Computed properties of Ru2PtNiAl (I4mm)

Ru2PtNiAl was built from Ru2PtCuAl (I4mm; itself made from Ru2Al3 by substitution) by replacing Cu by Ag, then replacing Ag by Ni.

Structure relaxed by PBEsol in the program Quantum ESPRESSO. Also run on that structure: r2SCAN (VASP). Relaxed separately: the machine-learned potential SevenNet-l3i5 and PBE (VASP).

Computing times, on virtual CPUs of a shared server
Method | k-points | One run
PBEsol (Quantum ESPRESSO) | 12×12×12 | 72 s on 8 CPUs
PBE (VASP) | 12×12×12 | not given
r2SCAN (VASP) | 12×12×12 | not given
SevenNet-l3i5 | n/a | under 1 s on 1 CPU
One run is the wall time to compute the 5-atom cell from scratch, at fixed geometry with those k-points, plus any analysis of its bands, orbitals and charges, which differs between methods.

The cell's proportions changed by 23% as it relaxed. The density of states is a broadened average over interpolated bands, and can be 20% or more from the value at the Fermi level itself. The properties listed below are for a state with no moment on Ni.

The crystal is tetragonal (I4mm). Its primitive cell in fractional coordinates:
a, b, c = 2.974, 2.974, 7.675 Å; α, β, γ = 101.17°, 78.83°, 90°
Al 0.0044 0.9956 0.9912
Ni 0.195 0.805 0.6101
Ru 0.6033 0.3967 0.7933
Ru 0.4056 0.5944 0.1887
Pt 0.7917 0.2083 0.4166

Method | Formation energy (eV/atom) | Volume per atom (Å³) | Bulk modulus (GPa) | Density of states at E_F (states/eV per atom)
PBEsol | −0.138 | 13.06 | n/a | 0.86
SevenNet-l3i5 | −0.296 | 13.29 | 304 | n/a
r2SCAN | n/a | n/a | n/a | 0.79
PBE | −0.158 | 13.51 | n/a | 0.94

It has no band gap in PBEsol, and the states at the Fermi level are mainly Ru d and Ni d.

At 0 K, SevenNet-l3i5 finds no imaginary vibration in a supercell of 80 atoms.